Relaxed structures: CoCu2Al

In CoCu2Al, every Al atom was replaced by Ag, In or Sn. Each began in the structure of CoCu2Al, and the atoms and the lattice relaxed within its symmetry.

CoCu2In (P2/m), held on the lattice of CoCu2Al, spin-polarized, relaxed in PBE (GPAW):
{"group": "P2/m", "cell": {"a": 4.07, "b": 2.84, "c": 4.224, "beta": 99.39}, "sites": [["Co", "1g", 0.5, 0, 0.5], ["Cu", "1a", 0, 0, 0], ["Cu", "1e", 0.5, 0.5, 0], ["In", "1f", 0, 0.5, 0.5]]}
